Trigonal AlTa3Co8 from first principles

AlTa3Co8 was derived from TiTa3Co8 (P3m1; itself made from TaCo2 by substitution) by replacing Ti by Al.

How was it computed?
The geometry is from LDA (VASP, 450 eV cutoff) under symmetry constraints. Values from the machine-learned potential MACE-MPA-0 follow a separate relaxation.

Computing times, on virtual CPUs of a shared server
Method | k-points | One run
LDA (VASP) | 7×7×4 | 3.4 min on 12 CPUs
MACE-MPA-0 | n/a | under 1 s on 1 CPU
One run is the wall time to compute the 12-atom cell from scratch, at fixed geometry with those k-points, plus any analysis of its bands, orbitals and charges, which differs between methods.

The density of states is a broadened average over interpolated bands, and can be 20% or more from the value at the Fermi level itself. The spins were started parallel, and another order may lie lower.

Where are the atoms?
The crystal is trigonal (P3m1). Its primitive cell in POSCAR format:
AlTa3Co8
1.0
0 4.014 2.3175
0 -4.014 2.3175
7.5442 0 0
Al Co Ta
1 8 3
Direct
0.3333 0.6667 0.4467
0.1687 0.3375 0.7487
0.1687 0.8313 0.7487
0.8322 0.6644 0.249
0.3356 0.1678 0.249
0.6625 0.8313 0.7487
0 0 0.4977
0.8322 0.1678 0.249
0 0 0.9955
0.6667 0.3333 0.5568
0.6667 0.3333 0.9282
0.3333 0.6667 0.0819

What does the calculation predict?
Property | LDA | MACE-MPA-0
Formation energy (eV/atom) | −0.336 | −0.239
Spin moment per atom (μB) | 0.04 | n/a
Volume per atom (Å³) | 11.70 | 12.50
Bulk modulus (GPa) | n/a | 213
Density of states within 0.4 eV of E_F (states/eV per atom) | 1.22 | n/a

It has no band gap in LDA, and the states at the Fermi level are mainly Co d. PBE in the program GPAW has no result, as it didn't converge within the allowed steps.

What is known of its stability?
At 0 K, MACE-MPA-0 finds no imaginary vibration in a supercell of 48 atoms.